Relaxed structures: ScCu2InO4

Films of ScCu2InO4 with (010) faces were cut to different thicknesses. Each has the bulk's composition, and bare surfaces. Indices refer to the conventional cell of the ordered crystal (C2/m). On the hexagonal axes of the simpler crystal in which Sc and In aren't told apart, (010) is of the type {11-20}. The in-plane lattice was held at the bulk's, and all atoms relaxed.

The (010) surface of ScCu2InO4 (C2/m), 4.9 Å film, relaxed in PBEsol (VASP):
24
Lattice="5.6699 0 0 -1.9249 11.4312 0 0 0 16.2565" pbc="T T F"
Sc 0 0 6.633
O 3.974 1.057 6.568
O 3.621 4.672 6.561
In 1.872 5.716 6.572
O 0.124 6.759 6.561
O -0.229 10.374 6.568
Cu 3.736 2.857 6.684
Cu 0.009 8.574 6.684
In 2.835 0 8.128
O 0.868 1.042 8.128
Cu 0.741 2.835 8.128
O 0.817 4.619 8.128
Sc -0.962 5.716 8.128
O 2.928 6.812 8.128
Cu 3.004 8.596 8.128
O 2.877 10.39 8.128
Sc 0 0 9.624
Cu 3.736 2.857 9.572
Cu 0.009 8.574 9.572
O 3.974 1.057 9.689
O 3.621 4.672 9.696
In 1.872 5.716 9.684
O 0.124 6.759 9.696
O -0.229 10.374 9.689

The (010) surface of ScCu2InO4 (C2/m), 6.5 Å film, relaxed in PBEsol (VASP):
32
Lattice="5.6699 0 0 -1.9249 11.4312 0 0 0 17.8847" pbc="T T F"
O 4 1.072 6.503
O 3.611 4.675 6.491
O 0.134 6.756 6.491
O -0.255 10.36 6.503
Cu 3.741 2.863 6.625
Cu 0.004 8.568 6.625
In 1.872 5.716 6.68
Sc 0 0 6.812
In 2.835 0 7.948
Sc -0.962 5.716 7.922
O 0.904 1.047 8.234
O 0.848 4.666 8.233
O 2.897 6.765 8.233
O 2.841 10.384 8.234
Cu 0.821 2.857 8.331
Cu 2.924 8.575 8.331
Cu 3.886 2.859 9.554
Cu -0.141 8.572 9.554
O 3.86 1.049 9.652
O 3.803 4.669 9.65
O -0.058 6.762 9.65
O -0.115 10.382 9.652
In 1.872 5.716 9.937
Sc 0 0 9.963
Sc -0.962 5.716 11.073
In 2.835 0 11.205
Cu 0.967 2.853 11.26
Cu 2.778 8.578 11.26
O 1.097 1.041 11.394
O 0.708 4.644 11.382
O 3.037 6.787 11.382
O 2.648 10.39 11.394

The (010) surface of ScCu2InO4 (C2/m), 8.1 Å film, relaxed in PBEsol (VASP):
40
Lattice="5.6699 0 0 -1.9249 11.4312 0 0 0 19.5129" pbc="T T F"
O 3.982 1.074 6.548
O -0.237 10.358 6.548
O 3.619 4.672 6.561
In 1.872 5.716 6.601
O 0.126 6.759 6.561
Sc 0 0 6.693
Cu 3.73 2.864 6.657
Cu 0.015 8.567 6.657
In 2.835 0 8.035
O 0.884 1.042 8.148
Sc -0.962 5.716 8.07
O 2.861 10.389 8.148
O 0.852 4.644 8.166
O 2.893 6.787 8.166
Cu 0.789 2.844 8.267
Cu 2.956 8.587 8.267
Sc 0 0 9.756
O 3.801 1.019 9.756
Cu 3.873 2.856 9.756
O 3.824 4.687 9.756
In 1.872 5.716 9.756
O -0.079 6.744 9.756
Cu -0.128 8.575 9.756
O -0.056 10.412 9.756
Cu 0.789 2.844 11.246
Cu 2.956 8.587 11.246
O 0.852 4.644 11.346
O 2.893 6.787 11.346
O 0.884 1.042 11.365
Sc -0.962 5.716 11.443
O 2.861 10.389 11.365
In 2.835 0 11.478
Sc 0 0 12.819
Cu 3.73 2.864 12.856
In 1.872 5.716 12.912
Cu 0.015 8.567 12.856
O 3.982 1.074 12.965
O 3.619 4.672 12.952
O 0.126 6.759 12.952
O -0.237 10.358 12.965
